Relaxed structures: Ba2AuP

Biaxial strain was applied to Ba2AuP in the (111) plane. Positive strain is tensile. Indices refer to the conventional cell of the ordered crystal (Fm-3m). The atoms and the rest of the lattice relaxed, so that the only stress is the imposed one.

Ba2AuP (Fm-3m), relaxed in PBEsol+D3 (GPAW):
{"group": "Fm-3m", "cell": {"a": 7.722}, "sites": [["Au", "4a", 0, 0, 0], ["Ba", "8c", 0.25, 0.25, 0.25], ["P", "4b", 0, 0, 0.5]]}

Ba2AuP (Fm-3m), -1.5% biaxial strain in the (111) plane, relaxed in r2SCAN (our DFT code):
{"group": "R-3m", "cell": {"a": 5.49, "c": 13.854}, "sites": [["Au", "3a", 0, 0, 0], ["Ba", "6c", 0, 0, 0.2497], ["P", "3b", 0, 0, 0.5]]}

Ba2AuP (Fm-3m), -1.5% biaxial strain in the (111) plane, relaxed in PBEsol (our DFT code):
{"group": "R-3m", "cell": {"a": 5.388, "c": 13.577}, "sites": [["Au", "3a", 0, 0, 0], ["Ba", "6c", 0, 0, 0.2498], ["P", "3b", 0, 0, 0.5]]}

Ba2AuP (Fm-3m), -1.5% biaxial strain in the (111) plane, relaxed in PBEsol+D3 (GPAW):
{"group": "R-3m", "cell": {"a": 5.379, "c": 13.551}, "sites": [["Au", "3a", 0, 0, 0], ["Ba", "6c", 0, 0, 0.2499], ["P", "3b", 0, 0, 0.5]]}

Ba2AuP (Fm-3m), -0.75% biaxial strain in the (111) plane, relaxed in r2SCAN (our DFT code):
{"group": "R-3m", "cell": {"a": 5.531, "c": 13.747}, "sites": [["Au", "3a", 0, 0, 0], ["Ba", "6c", 0, 0, 0.2498], ["P", "3b", 0, 0, 0.5]]}

Ba2AuP (Fm-3m), -0.75% biaxial strain in the (111) plane, relaxed in PBEsol (our DFT code):
{"group": "R-3m", "cell": {"a": 5.429, "c": 13.482}, "sites": [["Au", "3a", 0, 0, 0], ["Ba", "6c", 0, 0, 0.2499], ["P", "3b", 0, 0, 0.5]]}

Ba2AuP (Fm-3m), -0.75% biaxial strain in the (111) plane, relaxed in PBEsol+D3 (GPAW):
{"group": "R-3m", "cell": {"a": 5.42, "c": 13.457}, "sites": [["Au", "3a", 0, 0, 0], ["Ba", "6c", 0, 0, 0.2499], ["P", "3b", 0, 0, 0.5]]}

Ba2AuP (Fm-3m), +0.75% biaxial strain in the (111) plane, relaxed in r2SCAN (our DFT code):
{"group": "R-3m", "cell": {"a": 5.615, "c": 13.566}, "sites": [["Au", "3a", 0, 0, 0], ["Ba", "6c", 0, 0, 0.2502], ["P", "3b", 0, 0, 0.5]]}

Ba2AuP (Fm-3m), +0.75% biaxial strain in the (111) plane, relaxed in PBEsol (our DFT code):
{"group": "R-3m", "cell": {"a": 5.511, "c": 13.322}, "sites": [["Au", "3a", 0, 0, 0], ["Ba", "6c", 0, 0, 0.2501], ["P", "3b", 0, 0, 0.5]]}

Ba2AuP (Fm-3m), +0.75% biaxial strain in the (111) plane, relaxed in PBEsol+D3 (GPAW):
{"group": "R-3m", "cell": {"a": 5.502, "c": 13.299}, "sites": [["Au", "3a", 0, 0, 0], ["Ba", "6c", 0, 0, 0.2501], ["P", "3b", 0, 0, 0.5]]}

Ba2AuP (Fm-3m), +1.5% biaxial strain in the (111) plane, relaxed in r2SCAN (our DFT code):
{"group": "R-3m", "cell": {"a": 5.657, "c": 13.489}, "sites": [["Au", "3a", 0, 0, 0], ["Ba", "6c", 0, 0, 0.2504], ["P", "3b", 0, 0, 0.5]]}

Ba2AuP (Fm-3m), +1.5% biaxial strain in the (111) plane, relaxed in PBEsol (our DFT code):
{"group": "R-3m", "cell": {"a": 5.552, "c": 13.254}, "sites": [["Au", "3a", 0, 0, 0], ["Ba", "6c", 0, 0, 0.2502], ["P", "3b", 0, 0, 0.5]]}

Ba2AuP (Fm-3m), +1.5% biaxial strain in the (111) plane, relaxed in PBEsol+D3 (GPAW):
{"group": "R-3m", "cell": {"a": 5.543, "c": 13.232}, "sites": [["Au", "3a", 0, 0, 0], ["Ba", "6c", 0, 0, 0.2502], ["P", "3b", 0, 0, 0.5]]}

Ba2AuP (Fm-3m), +1.5% biaxial strain in the (111) plane, other dimensions held, relaxed in r2SCAN (our DFT code):
{"group": "R-3m", "cell": {"a": 5.657, "c": 13.651}, "sites": [["Au", "3a", 0, 0, 0], ["Ba", "6c", 0, 0, 0.2502], ["P", "3b", 0, 0, 0.5]]}

Ba2AuP (Fm-3m), +1.5% biaxial strain in the (111) plane, other dimensions held, relaxed in PBEsol (our DFT code):
{"group": "R-3m", "cell": {"a": 5.552, "c": 13.398}, "sites": [["Au", "3a", 0, 0, 0], ["Ba", "6c", 0, 0, 0.2501], ["P", "3b", 0, 0, 0.5]]}

Ba2AuP (Fm-3m), +1.5% biaxial strain in the (111) plane, other dimensions held, relaxed in PBEsol+D3 (GPAW):
{"group": "R-3m", "cell": {"a": 5.543, "c": 13.377}, "sites": [["Au", "3a", 0, 0, 0], ["Ba", "6c", 0, 0, 0.2501], ["P", "3b", 0, 0, 0.5]]}
